Y2BiSbS6 (Pm)

This crystal was derived from YSbS3 (P21/m) by replacing 50% of the Sb by Bi in an ordered pattern.

Our DFT code relaxed the cell in r2SCAN, with our DFT code's soft PAW datasets, plane waves to 500 eV, Gaussian smearing of 0.02 eV. That geometry also served for the hybrid HSE06 (VASP). A copy was also relaxed with PBEsol (our DFT code).

Computing times, on virtual CPUs of a shared AMD EPYC server
Method | k-points | One run
r2SCAN (our DFT code) | 4×7×4 | 86 s on 1 CPU
PBEsol (our DFT code) | 4×7×4 | 51 s on 1 CPU
r2SCAN+SOC (our DFT code) | 4×7×4 | 2.7 min on 2 CPUs
HSE06 (VASP) | 2×4×2 | not given
DD-r2SCANH (our DFT code) | 2×4×2 | 92 s on 1 CPU
One run is the wall time to compute the 10-atom cell from scratch, at fixed geometry with those k-points, plus any analysis of its bands, orbitals and charges, which differs between methods. One run of DD-r2SCANH (our DFT code) leaves out the run for its permittivity.

Spin-orbit coupling is left out of the properties listed below, though the crystal holds Bi and Sb. The formation energy's elemental references include the S8 molecule.

Band gap (eV): r2SCAN gives 1.06, HSE06 gives 1.42, PBEsol gives 0.71
Formation energy (eV/atom): r2SCAN gives −1.371, PBEsol gives −1.227
Volume per atom (Å³): r2SCAN gives 23.82, PBEsol gives 22.81
Bulk modulus (GPa): PBEsol gives 63
Harmonic-mean electron mass (m_e): r2SCAN gives 0.705, PBEsol gives 0.597
Shear modulus (GPa): PBEsol gives 30

In r2SCAN the valence edge is mainly S p. r2SCAN+SOC in our DFT code disagrees on the harmonic-mean electron mass, giving 0.898 m_e.

At 0 K, r2SCAN finds no imaginary vibration at the zone centre.

The crystal is monoclinic (Pm). Its primitive cell in extended XYZ format, in Å:
10
Lattice="7.5476 0 -0.1245 0 4.0611 0 -0.3252 0 7.7758" pbc="T T T"
S 0.699 3.046 4.826
S 6.46 1.015 2.787
S 3.342 3.046 2.49
S 3.941 1.015 5.106
S 5.799 3.046 7.499
S 1.395 1.015 0.178
Y 0.547 3.046 1.852
Y 6.659 1.015 5.801
Bi 2.821 3.046 6.369
Sb 4.449 1.015 1.348

Y has 7 S at 2.76 to 3.02 Å; Bi has 3 S at 2.62 to 2.64 Å; Sb has 3 S at 2.47 to 2.58 Å.